Ti4Ni5Ag3Al4 (P-43m)

This crystal was modelled from TiCu2Al (Fm-3m) by replacing Cu by Ag, then replacing 62.5% of the Ag by Ni in an ordered pattern.

Method
r2SCAN: meta-GGA DFT (our DFT code), gave the structure
HSE06: hybrid DFT (our DFT code), relaxed for itself
PBEsol: plane-wave DFT (our DFT code), relaxed for itself

Computing times, on virtual CPUs of a shared AMD EPYC server
Method | k-points | One run
r2SCAN (our DFT code) | 5×5×5 | 57 s on 1 CPU
r2SCAN (VASP) | 5×5×5 | not given
PBEsol (our DFT code) | 5×5×5 | 29 s on 1 CPU
r2SCAN+rVV10 (our DFT code) | 5×5×5 | 50 s on 1 CPU
HSE06 (our DFT code) | 5×5×5 | 97 s on 8 CPUs
One run is the wall time to compute the 16-atom cell from scratch, at fixed geometry with those k-points, plus any analysis of its bands, orbitals and charges, which differs between methods.

The properties listed below are for a state with no moment on Ni. HSE06 tends to make a metal's bands too wide and its moments too large, so a GGA is often nearer to measurement. The density of states is a broadened average over interpolated bands, and can be 20% or more from the value at the Fermi level itself.

Structure
The crystal is cubic (P-43m). Its primitive cell in POSCAR format:
Ti4Ni5Ag3Al4
1.0
0 6.0702 0
6.0702 0 0
0 0 -6.0702
Al Ti Ni Ag
4 4 5 3
Direct
0.4969 0.5031 0.5031
0.4969 0.9969 0.9969
0.0031 0.5031 0.9969
0.0031 0.9969 0.5031
0.0151 0.9849 0.9849
0.0151 0.5151 0.5151
0.4849 0.9849 0.5151
0.4849 0.5151 0.9849
0.25 0.25 0.75
0.25 0.75 0.25
0.75 0.25 0.25
0.75 0.75 0.75
0.25 0.75 0.75
0.75 0.75 0.25
0.75 0.25 0.75
0.25 0.25 0.25

Properties
Property | r2SCAN | HSE06 | PBEsol
Formation energy (eV/atom) | −0.367 | −0.357 | −0.392
Volume per atom (Å³) | 13.98 | 14.00 | 13.80
Bulk modulus (GPa) | n/a | n/a | 158
Density of states within 0.4 eV of E_F (states/eV per atom) | 0.58 | 0.43 | 0.62

It has no band gap in r2SCAN, and the states at the Fermi level are mainly Ti d and Ni d. It has none in HSE06 either. The force field EAM disagrees on the volume per atom, giving 15.68 Å³. VdW-DF2 in the program VASP disagrees on the volume per atom, giving 15.16 Å³.

Stability
At 0 K, PBEsol finds no imaginary vibration at the zone centre, though the machine-learned potential SevenNet-0 finds it unstable, with imaginary vibration at the zone centre (down to 64i cm⁻¹).